Relaxed structures: Mn2PAs

Biaxial strain was applied to Mn2PAs in the (001) plane. Positive strain is tensile. Indices refer to the conventional cell of the ordered crystal (Pmn21). The atoms and the rest of the lattice relaxed, so that the only stress is the imposed one.

Mn2PAs (Pmn21), -3% biaxial strain in the (001) plane, spin-polarized, relaxed in PBEsol (Quantum ESPRESSO):
{"group": "Pmn2_1", "cell": {"a": 3.134, "b": 5.141, "c": 6.016}, "sites": [["As", "2a", 0, 0.9388, 0.4311], ["Mn", "2a", 0, 0.2656, 0.6947], ["Mn", "2a", 0, 0.7407, 0.8029], ["P", "2a", 0, 0.4423, 0.0713]]}

Mn2PAs (Pmn21), -1.5% biaxial strain in the (001) plane, spin-polarized, relaxed in PBEsol (Quantum ESPRESSO):
{"group": "Pmn2_1", "cell": {"a": 3.182, "b": 5.22, "c": 5.943}, "sites": [["As", "2a", 0, 0.9398, 0.4287], ["Mn", "2a", 0, 0.2671, 0.6938], ["Mn", "2a", 0, 0.7407, 0.8043], ["P", "2a", 0, 0.4422, 0.0732]]}

Mn2PAs (Pmn21), +1.5% biaxial strain in the (001) plane, spin-polarized, relaxed in PBEsol (Quantum ESPRESSO):
{"group": "Pmn2_1", "cell": {"a": 3.279, "b": 5.379, "c": 5.809}, "sites": [["As", "2a", 0, 0.9432, 0.4236], ["Mn", "2a", 0, 0.2694, 0.6922], ["Mn", "2a", 0, 0.7402, 0.8065], ["P", "2a", 0, 0.4437, 0.0777]]}

Mn2PAs (Pmn21), +3% biaxial strain in the (001) plane, spin-polarized, relaxed in PBEsol (Quantum ESPRESSO):
{"group": "Pmn2_1", "cell": {"a": 3.328, "b": 5.458, "c": 5.743}, "sites": [["As", "2a", 0, 0.9455, 0.421], ["Mn", "2a", 0, 0.2709, 0.6914], ["Mn", "2a", 0, 0.7393, 0.8076], ["P", "2a", 0, 0.4446, 0.08]]}

Mn2PAs (Pmn21), +3% biaxial strain in the (001) plane, other dimensions held, spin-polarized, relaxed in PBEsol (Quantum ESPRESSO):
{"group": "Pmn2_1", "cell": {"a": 3.328, "b": 5.458, "c": 5.874}, "sites": [["As", "2a", 0, 0.9461, 0.4226], ["Mn", "2a", 0, 0.2693, 0.6922], ["Mn", "2a", 0, 0.7378, 0.8061], ["P", "2a", 0, 0.4467, 0.079]]}
